Crystal record: Cs2SeN2 (R-3m)

Cs2SeN2 was derived from Cs2TeN2 (R-3m) by replacing Te by Se.

How was it computed?
Structure relaxed by r2SCAN in the program VASP. Relaxed separately: the hybrid HSE06 (VASP), PBEsol (Quantum ESPRESSO) and the machine-learned potential PET-MAD-S 1.6+D3(BJ).

Computing times, on virtual CPUs of a shared AMD EPYC server
Method | k-points | One run
r2SCAN (VASP) | 5×5×5 | not given
PBEsol (Quantum ESPRESSO) | 5×5×5 | 1.9 min on 1 CPU
MS2 (GPAW) | 5×5×5 | not given
HSE06 (VASP) | 3×3×3 | not given
DD-r2SCANH (VASP) | 3×3×3 | not given
PET-MAD-S 1.6+D3(BJ) | n/a | under 1 s on 1 CPU
One run is the wall time to compute the 5-atom cell from scratch, at fixed geometry with those k-points, plus any analysis of its bands, orbitals and charges, which differs between methods. One run of DD-r2SCANH (VASP) leaves out the run for its permittivity. Semilocal runs correct the energies, forces and stresses of HSE06 (VASP) for a coarse k-mesh, and a single run's time leaves them out.

The HSE06 k-mesh is coarse, which can put its gap about 0.05 eV off.

Where are the atoms?
The crystal is trigonal (R-3m). Its primitive cell in POSCAR format:
Cs2SeN2
1.0
2.9852 1.7235 5.0654
-2.9852 1.7235 5.0654
0 -3.447 5.0654
N Se Cs
2 1 2
Direct
0.4633 0.4633 0.4633
0.5367 0.5367 0.5367
0 0 0
0.2474 0.2474 0.2474
0.7526 0.7526 0.7526

What does the calculation predict?
Band gap (eV): r2SCAN gives 1.35, HSE06 gives 2.20, PBEsol gives 1.14
Formation energy (eV/atom): r2SCAN gives −0.790, HSE06 gives −0.674, PBEsol gives −0.670, PET-MAD-S 1.6+D3(BJ) gives −0.827
Volume per atom (Å³): r2SCAN gives 31.27, HSE06 gives 32.31, PBEsol gives 29.53, PET-MAD-S 1.6+D3(BJ) gives 31.01
Bulk modulus (GPa): PBEsol gives 15, PET-MAD-S 1.6+D3(BJ) gives 15
Harmonic-mean electron mass (m_e): r2SCAN gives 1.141, PBEsol gives 0.986
Harmonic-mean hole mass (m_e): r2SCAN gives 1.74, PBEsol gives 1.43

In r2SCAN the gap is indirect; the valence edge is mainly Se p; the conduction edge is mainly N p. BEEF-vdW in the program VASP disagrees on the harmonic-mean electron mass, giving 1.504 m_e.

What is known of its stability?
At 0 K, r2SCAN finds no imaginary vibration at the zone centre.